SnGeSi18 (Cm)

This crystal was modelled from GeSi9 (R3m; itself made from Si by substitution) by replacing 50% of the Ge by Sn in an ordered pattern.

We optimised the atoms and lattice with plane-wave r2SCAN in VASP, keeping the symmetry. We then ran the hybrid HSE06@PBE (GPAW) on the result.

Computing times, on virtual CPUs of a shared Intel Xeon server
Method | k-points | One run
r2SCAN (VASP) | 5×3×5 | not given
r2SCAN (GPAW) | 5×3×5 | 36 min on 8 CPUs
SCAN (VASP) | 5×3×5 | not given
HSE06@PBE (GPAW) | 3×2×3 | 5.6 min on 8 CPUs
One run is the wall time to compute the 20-atom cell from scratch, at fixed geometry with those k-points, plus any analysis of its bands, orbitals and charges, which differs between methods.

The crystal is monoclinic (Cm). Its primitive cell in fractional coordinates:
a, b, c = 3.899, 6.737, 16.052 Å; α, β, γ = 94.06°, 83.02°, 90°
Si 0.5781 0.4879 0.8439
Si 0.0797 0.9584 0.8405
Si 0.6776 0.7741 0.6447
Si 0.1757 0.2748 0.6485
Si 0.6521 0.4522 0.6959
Si 0.1531 0.9458 0.6938
Si 0.7752 0.0757 0.4497
Si 0.2748 0.5744 0.4504
Si 0.7514 0.7497 0.4972
Si 0.2503 0.2495 0.4994
Si 0.873 0.3779 0.2539
Si 0.3735 0.8735 0.2531
Si 0.8496 0.0505 0.3008
Si 0.3486 0.55 0.3027
Si 0.9736 0.6764 0.0528
Si 0.4691 0.1771 0.0619
Si 0.947 0.3544 0.106
Si 0.4479 0.8481 0.1043
Sn 0.5496 0.1501 0.9009
Ge 0.0502 0.6495 0.8996

Band gap (eV): r2SCAN gives 0.36, HSE06@PBE gives 0.78
Formation energy (eV/atom): r2SCAN gives 0.045
Volume per atom (Å³): r2SCAN gives 20.87

In r2SCAN the gap is indirect; the valence edge is mainly Si p and Sn p; the conduction edge is mainly Si s and Si p. The tight-binding model GFN1-xTB disagrees on the volume per atom, giving 22.50 Å³. LDA in the program GPAW disagrees on the band gap, giving 0.10 eV.

At 0 K, the machine-learned potential MACE-MPA-0 finds no imaginary vibration in a supercell of 80 atoms. In r2SCAN it is unstable against its elements.